Relaxed structures: SnPt2SSe5

A uniaxial stress strained a sheet of SnPt2SSe5 in its plane, at right angles to a shortest lattice vector. Positive strain is tensile. The atoms and the rest of the lattice relaxed, so that the only stress is the imposed one.

A sheet of SnPt2SSe5, relaxed in PBE (GPAW):
9
Lattice="9.7105 -1.8777 0 0 3.7554 0 0 0 16.0413" pbc="T T F"
Se 8.486 0 6.51
Se 2.308 0 6.614
Se 5.394 1.878 6.608
Pt 6.42 0 7.957
Pt 3.287 1.878 7.982
Sn 9.707 1.878 8.058
S 4.329 0 9.152
Se 7.332 1.878 9.394
Se 1.288 1.878 9.544

A sheet of SnPt2SSe5, -0.5% uniaxial strain in its plane, at right angles to a shortest lattice vector, relaxed in PBE (GPAW):
9
Lattice="9.6622 -1.8797 0 0 3.7594 0 0 0 16.0413" pbc="T T F"
Se 8.45 0 6.506
Se 2.299 0 6.612
Se 5.371 1.88 6.604
Pt 6.388 0 7.956
Pt 3.27 1.88 7.982
Sn 9.659 1.88 8.058
S 4.304 0 9.155
Se 7.293 1.88 9.396
Se 1.277 1.88 9.549

A sheet of SnPt2SSe5, +0.5% uniaxial strain in its plane, at right angles to a shortest lattice vector, relaxed in PBE (GPAW):
9
Lattice="9.7593 -1.8758 0 0 3.7515 0 0 0 16.0413" pbc="T T F"
Se 8.522 0 6.515
Se 2.318 0 6.616
Se 5.418 1.876 6.612
Pt 6.452 0 7.958
Pt 3.304 1.876 7.982
Sn 9.756 1.876 8.057
S 4.355 0 9.149
Se 7.372 1.876 9.392
Se 1.299 1.876 9.539

A sheet of SnPt2SSe5, +1% uniaxial strain in its plane, at right angles to a shortest lattice vector, relaxed in PBE (GPAW):
9
Lattice="9.8078 -1.8739 0 0 3.7478 0 0 0 16.0413" pbc="T T F"
Se 8.559 0 6.52
Se 2.328 0 6.618
Se 5.441 1.874 6.615
Pt 6.484 0 7.958
Pt 3.321 1.874 7.981
Sn 9.804 1.874 8.056
S 4.38 0 9.146
Se 7.412 1.874 9.391
Se 1.31 1.874 9.534

A sheet of SnPt2SSe5, +1% uniaxial strain in its plane, at right angles to a shortest lattice vector, other dimensions held, relaxed in PBE (GPAW):
9
Lattice="9.8078 -1.8777 0 0 3.7554 0 0 0 16.0413" pbc="T T F"
Se 8.559 0 6.521
Se 2.33 0 6.621
Se 5.442 1.878 6.617
Pt 6.484 0 7.958
Pt 3.321 1.878 7.982
Sn 9.804 1.878 8.056
S 4.379 0 9.145
Se 7.41 1.878 9.388
Se 1.309 1.878 9.532
